Relaxed structures: Rh4InSn6

Films of Rh4InSn6 with (001) faces were cut to different thicknesses. Each has the bulk's composition, and bare surfaces. Indices refer to the conventional cell of the ordered crystal (I-42m). The in-plane lattice was held at the bulk's, and all atoms relaxed.

Rh4InSn6 (I-42m), relaxed in PBEsol:
{"group": "I-42m", "cell": {"a": 6.862, "c": 9.688}, "sites": [["In", "2a", 0, 0, 0], ["Rh", "8i", 0.182, 0.182, 0.4237], ["Sn", "4c", 0, 0.5, 0], ["Sn", "8i", 0.1615, 0.1615, 0.7093]]}

Rh4InSn6 (I-42m), relaxed in r2SCAN+SOC:
{"group": "I-42m", "cell": {"a": 6.897, "c": 9.734}, "sites": [["In", "2a", 0, 0, 0], ["Rh", "8i", 0.1871, 0.1871, 0.4237], ["Sn", "4c", 0, 0.5, 0], ["Sn", "8i", 0.158, 0.158, 0.7077]]}

The (001) surface of Rh4InSn6 (I-42m), 4.8 Å film, relaxed in r2SCAN:
11
Lattice="6.8975 0 0 0 6.8975 0 0 0 17.0549" pbc="T T F"
Sn 5.824 1.074 6.511
Sn 1.074 5.824 6.511
Rh 1.322 1.322 7.938
Rh 5.575 5.575 7.938
Sn 3.449 0 8.527
Sn 0 3.449 8.527
In 3.449 3.449 8.527
Rh 5.575 1.322 9.117
Rh 1.322 5.575 9.117
Sn 1.074 1.074 10.544
Sn 5.824 5.824 10.544

The (001) surface of Rh4InSn6 (I-42m), 4.8 Å film, relaxed in PBEsol:
11
Lattice="6.8617 0 0 0 6.8617 0 0 0 17.0549" pbc="T T F"
Sn 5.782 1.079 6.516
Sn 1.079 5.782 6.516
Rh 1.302 1.302 7.928
Rh 5.56 5.56 7.928
Sn 3.431 0 8.527
Sn 0 3.431 8.527
In 3.431 3.431 8.527
Rh 5.56 1.302 9.127
Rh 1.302 5.56 9.127
Sn 1.079 1.079 10.539
Sn 5.782 5.782 10.539

The (001) surface of Rh4InSn6 (I-42m), 4.8 Å film, relaxed in r2SCAN+SOC:
11
Lattice="6.8965 0 0 0 6.8965 0 0 0 17.0549" pbc="T T F"
Sn 5.824 1.073 6.511
Sn 1.073 5.824 6.511
Rh 1.323 1.323 7.939
Rh 5.574 5.574 7.939
Sn 3.448 0 8.527
Sn 0 3.448 8.527
In 3.448 3.448 8.527
Rh 5.574 1.323 9.116
Rh 1.323 5.574 9.116
Sn 1.073 1.073 10.544
Sn 5.824 5.824 10.544

The (001) surface of Rh4InSn6 (I-42m), 9.7 Å film, relaxed in r2SCAN:
22
Lattice="6.8975 0 0 0 6.8975 0 0 0 21.8985" pbc="T T F"
Sn 5.872 1.026 6.596
Sn 1.026 5.872 6.596
In 3.449 3.449 7.664
Rh 1.443 1.443 7.923
Rh 5.455 5.455 7.923
Sn 3.449 0 8.432
Sn 0 3.449 8.432
Rh 5.84 1.058 9.326
Rh 1.058 5.84 9.326
Sn 1.255 1.255 10.592
Sn 5.642 5.642 10.592
Sn 4.704 2.193 11.307
Sn 2.193 4.704 11.307
Rh 2.391 2.391 12.573
Rh 4.506 4.506 12.573
Sn 3.449 0 13.467
Sn 0 3.449 13.467
Rh 4.891 2.006 13.975
Rh 2.006 4.891 13.975
In 0 0 14.234
Sn 2.423 2.423 15.302
Sn 4.474 4.474 15.302

The (001) surface of Rh4InSn6 (I-42m), 9.7 Å film, relaxed in PBEsol:
22
Lattice="6.8617 0 0 0 6.8617 0 0 0 21.8985" pbc="T T F"
Sn 5.832 1.029 6.61
Sn 1.029 5.832 6.61
In 3.431 3.431 7.711
Rh 1.428 1.428 7.932
Rh 5.434 5.434 7.932
Sn 3.431 0 8.47
Sn 0 3.431 8.47
Rh 5.818 1.044 9.323
Rh 1.044 5.818 9.323
Sn 1.25 1.25 10.61
Sn 5.612 5.612 10.61
Sn 4.681 2.181 11.289
Sn 2.181 4.681 11.289
Rh 2.387 2.387 12.576
Rh 4.474 4.474 12.576
Sn 3.431 0 13.429
Sn 0 3.431 13.429
Rh 4.859 2.003 13.966
Rh 2.003 4.859 13.966
In 0 0 14.187
Sn 2.401 2.401 15.288
Sn 4.46 4.46 15.288

The (001) surface of Rh4InSn6 (I-42m), 9.7 Å film, relaxed in r2SCAN+SOC:
22
Lattice="6.8965 0 0 0 6.8965 0 0 0 21.8985" pbc="T T F"
Sn 5.871 1.025 6.595
Sn 1.025 5.871 6.595
In 3.448 3.448 7.663
Rh 1.443 1.443 7.923
Rh 5.454 5.454 7.923
Sn 3.448 0 8.432
Sn 0 3.448 8.432
Rh 5.84 1.057 9.326
Rh 1.057 5.84 9.326
Sn 1.257 1.257 10.59
Sn 5.64 5.64 10.59
Sn 4.705 2.192 11.308
Sn 2.192 4.705 11.308
Rh 2.391 2.391 12.572
Rh 4.505 4.505 12.572
Sn 3.448 0 13.467
Sn 0 3.448 13.467
Rh 4.891 2.006 13.976
Rh 2.006 4.891 13.976
In 0 0 14.236
Sn 2.423 2.423 15.304
Sn 4.473 4.473 15.304

The (001) surface of Rh4InSn6 (I-42m), 14.5 Å film, relaxed in r2SCAN:
33
Lattice="6.8975 0 0 0 6.8975 0 0 0 26.7421" pbc="T T F"
Sn 5.864 1.034 6.558
Sn 1.034 5.864 6.558
In 3.449 3.449 7.644
Rh 1.409 1.409 7.889
Rh 5.488 5.488 7.889
Sn 3.449 0 8.388
Sn 0 3.449 8.388
Rh 5.768 1.13 9.315
Rh 1.13 5.768 9.315
Sn 1.211 1.211 10.515
Sn 5.686 5.686 10.515
Sn 4.585 2.313 11.284
Sn 2.313 4.585 11.284
Rh 2.223 2.223 12.625
Rh 4.675 4.675 12.625
In 0 0 13.371
Sn 3.449 0 13.371
Sn 0 3.449 13.371
Rh 4.675 2.223 14.117
Rh 2.223 4.675 14.117
Sn 2.313 2.313 15.458
Sn 4.585 4.585 15.458
Sn 5.686 1.211 16.227
Sn 1.211 5.686 16.227
Rh 1.13 1.13 17.427
Rh 5.768 5.768 17.427
Sn 3.449 0 18.355
Sn 0 3.449 18.355
Rh 5.488 1.409 18.853
Rh 1.409 5.488 18.853
In 3.449 3.449 19.098
Sn 1.034 1.034 20.184
Sn 5.864 5.864 20.184

The (001) surface of Rh4InSn6 (I-42m), 14.5 Å film, relaxed in PBEsol:
33
Lattice="6.8617 0 0 0 6.8617 0 0 0 26.7421" pbc="T T F"
Sn 5.827 1.034 6.59
Sn 1.034 5.827 6.59
In 3.431 3.431 7.731
Rh 1.4 1.4 7.913
Rh 5.461 5.461 7.913
Sn 3.431 0 8.432
Sn 0 3.431 8.432
Rh 5.758 1.103 9.326
Rh 1.103 5.758 9.326
Sn 1.218 1.218 10.546
Sn 5.644 5.644 10.546
Sn 4.576 2.286 11.278
Sn 2.286 4.576 11.278
Rh 2.239 2.239 12.632
Rh 4.623 4.623 12.632
In 0 0 13.371
Sn 3.431 0 13.371
Sn 0 3.431 13.371
Rh 4.623 2.239 14.11
Rh 2.239 4.623 14.11
Sn 2.286 2.286 15.464
Sn 4.576 4.576 15.464
Sn 5.644 1.218 16.196
Sn 1.218 5.644 16.196
Rh 1.103 1.103 17.416
Rh 5.758 5.758 17.416
Sn 3.431 0 18.31
Sn 0 3.431 18.31
Rh 5.461 1.4 18.829
Rh 1.4 5.461 18.829
In 3.431 3.431 19.011
Sn 1.034 1.034 20.152
Sn 5.827 5.827 20.152

The (001) surface of Rh4InSn6 (I-42m), 14.5 Å film, relaxed in r2SCAN+SOC:
33
Lattice="6.8965 0 0 0 6.8965 0 0 0 26.7421" pbc="T T F"
Sn 5.863 1.034 6.558
Sn 1.034 5.863 6.558
In 3.448 3.448 7.642
Rh 1.409 1.409 7.888
Rh 5.488 5.488 7.888
Sn 3.448 0 8.388
Sn 0 3.448 8.388
Rh 5.766 1.13 9.315
Rh 1.13 5.766 9.315
Sn 1.21 1.21 10.515
Sn 5.687 5.687 10.515
Sn 4.583 2.314 11.285
Sn 2.314 4.583 11.285
Rh 2.222 2.222 12.626
Rh 4.675 4.675 12.626
In 0 0 13.371
Sn 3.448 0 13.371
Sn 0 3.448 13.371
Rh 4.675 2.222 14.116
Rh 2.222 4.675 14.116
Sn 2.314 2.314 15.457
Sn 4.583 4.583 15.457
Sn 5.687 1.21 16.227
Sn 1.21 5.687 16.227
Rh 1.13 1.13 17.427
Rh 5.766 5.766 17.427
Sn 3.448 0 18.354
Sn 0 3.448 18.354
Rh 5.488 1.409 18.854
Rh 1.409 5.488 18.854
In 3.448 3.448 19.1
Sn 1.034 1.034 20.184
Sn 5.863 5.863 20.184
